Relaxed structures: SrPd2As2

In SrPd2As2, a fraction x of the Sr atoms was replaced by La. Every composition used one cell of 10 atoms with 2 of these sites, and the atoms and the lattice relaxed.

SrPd2As2 (Fmmm), relaxed in PBEsol (VASP):
{"group": "Fmmm", "cell": {"a": 6.155, "b": 6.169, "c": 10.232}, "sites": [["As", "8i", 0, 0, 0.3756], ["Pd", "8f", 0.25, 0.25, 0.25], ["Sr", "4a", 0, 0, 0]]}

SrPd2As2 (Fmmm), relaxed in LDA (Quantum ESPRESSO):
{"group": "Fmmm", "cell": {"a": 6.104, "b": 6.118, "c": 10.142}, "sites": [["As", "8i", 0, 0, 0.3762], ["Pd", "8f", 0.25, 0.25, 0.25], ["Sr", "4a", 0, 0, 0]]}

SrPd2As2 (Fmmm), relaxed in r2SCAN (VASP):
{"group": "Fmmm", "cell": {"a": 6.207, "b": 6.217, "c": 10.323}, "sites": [["As", "8i", 0, 0, 0.3766], ["Pd", "8f", 0.25, 0.25, 0.25], ["Sr", "4a", 0, 0, 0]]}

SrLaPd4As4 (Cmmm), relaxed in r2SCAN (VASP):
{"group": "Cmmm", "cell": {"a": 6.177, "b": 10.349, "c": 6.179}, "sites": [["As", "4i", 0, 0.3787, 0], ["As", "4j", 0, 0.1224, 0.5], ["La", "2a", 0, 0, 0], ["Pd", "8m", 0.25, 0.25, 0.2461], ["Sr", "2c", 0, 0.5, 0.5]]}

LaPd2As2 (Fmmm), relaxed in PBEsol (VASP):
{"group": "Fmmm", "cell": {"a": 6.044, "b": 6.055, "c": 10.393}, "sites": [["As", "8i", 0, 0, 0.3792], ["La", "4a", 0, 0, 0], ["Pd", "8f", 0.25, 0.25, 0.25]]}

LaPd2As2 (Fmmm), relaxed in LDA (Quantum ESPRESSO):
{"group": "Fmmm", "cell": {"a": 6.013, "b": 6.023, "c": 10.31}, "sites": [["As", "8i", 0, 0, 0.3791], ["La", "4a", 0, 0, 0], ["Pd", "8f", 0.25, 0.25, 0.25]]}
